Relaxed structures: Ag2Au2AsF

Films of Ag2Au2AsF with (010) faces were cut to different thicknesses. Each has the bulk's composition, and bare surfaces. Indices refer to the conventional cell of the ordered crystal (Fdd2). The in-plane lattice was held at the bulk's, and all atoms relaxed.

The (010) surface of Ag2Au2AsF (Fdd2), 3.6 Å film, relaxed in PBEsol (GPAW):
6
Lattice="5.5415 0.0162 0 -1.2048 5.409 0 0 0 16.0873" pbc="T T F"
Au 0.244 0.288 6.576
Ag 3.37 0.266 8.033
As 1.458 1.824 8.044
F 2.773 3.469 8.044
Ag -0.483 3.346 8.055
Au 0.227 0.302 9.511

The (010) surface of Ag2Au2AsF (Fdd2), 7.1 Å film, relaxed in PBEsol (GPAW):
12
Lattice="5.5415 0.0162 0 -1.2048 5.409 0 0 0 19.6457" pbc="T T F"
F 4.507 0.224 6.95
Au -0.412 4.442 7.449
As 1.116 2.535 7.479
Ag 3.725 2.1 8.157
Ag 2.384 4.49 8.831
Au 0.606 1.128 9.467
Au 0.004 3.832 10.178
Ag 2.987 1.786 10.815
Ag 3.122 4.805 11.489
Au 0.19 1.738 12.196
As 0.514 5.239 12.166
F 3.904 2.928 12.696

The (010) surface of Ag2Au2AsF (Fdd2), 10.7 Å film, relaxed in PBEsol (GPAW):
18
Lattice="5.5415 0.0162 0 -1.2048 5.409 0 0 0 23.2041" pbc="T T F"
F 2.297 4.674 6.99
As 1.155 1.403 7.584
Au 0.156 4.096 7.679
Ag 3.262 2.864 7.945
Ag 3.115 0.243 9.257
Au -0.165 1.867 9.551
Au 4.468 4.581 10.082
Ag 2.291 2.713 10.525
F 4.287 1.905 11.602
As 1.011 4.722 11.602
Ag -0.027 0.12 12.679
Au 1.316 2.655 13.122
Au 4.026 2.963 13.653
Ag 2.924 0.395 13.947
Ag -0.093 1.1 15.259
Au 0.588 3.751 15.525
As 3.283 4.148 15.62
F 1.885 0.558 16.215
